Trigonal Tl2InBi3 from first principles

The starting structure is that of TlBi (Pm-3m), with 1/3 of the Tl replaced by In in one ordered arrangement.

VASP relaxed the cell in PBEsol, with PBE PAW potentials (In_d, Tl_d, Bi_d), a 450 eV cutoff, Gaussian smearing of 0.1 eV. A copy was also relaxed with the machine-learned potential PET-OMat-S.

Computing times, on virtual CPUs of a shared server
Method | k-points | One run
PBEsol (VASP) | 8×8×5 | 2.2 min on 1 CPU
r2SCAN (VASP) | 8×8×5 | 4.3 min on 4 CPUs
PET-OMat-S | n/a | 2.2 s on 1 CPU
One run is the wall time to compute the 6-atom cell from scratch, at fixed geometry with those k-points, plus any analysis of its bands, orbitals and charges, which differs between methods.

A machine-learned potential finds that this structure, once disturbed, distorts and gains at least 58 meV per atom. The density of states is a broadened average over interpolated bands, and can be 20% or more from the value at the Fermi level itself.

data_Tl2InBi3
_symmetry_space_group_name_H-M 'P-3m1'
_symmetry_Int_Tables_number 164
_cell_length_a 5.588
_cell_length_b 5.588
_cell_length_c 6.521
_cell_angle_alpha 90
_cell_angle_beta 90
_cell_angle_gamma 120
loop_
_atom_site_label
_atom_site_fract_x
_atom_site_fract_y
_atom_site_fract_z
In1 0 0 0
Tl1 0.6667 0.3333 0.383
Bi1 0.3333 0.6667 0.1029
Bi2 0 0 0.5

Method | Formation energy (eV/atom) | Volume per atom (Å³) | Density of states at E_F (states/eV per atom)
PBEsol | 0.038 | 29.39 | 0.54
PET-OMat-S | 0.068 | 31.52 | n/a

It has no band gap in PBEsol.

At 0 K, PET-OMat-S finds almost no stiffness against one strain. In PBEsol it is unstable against its elements.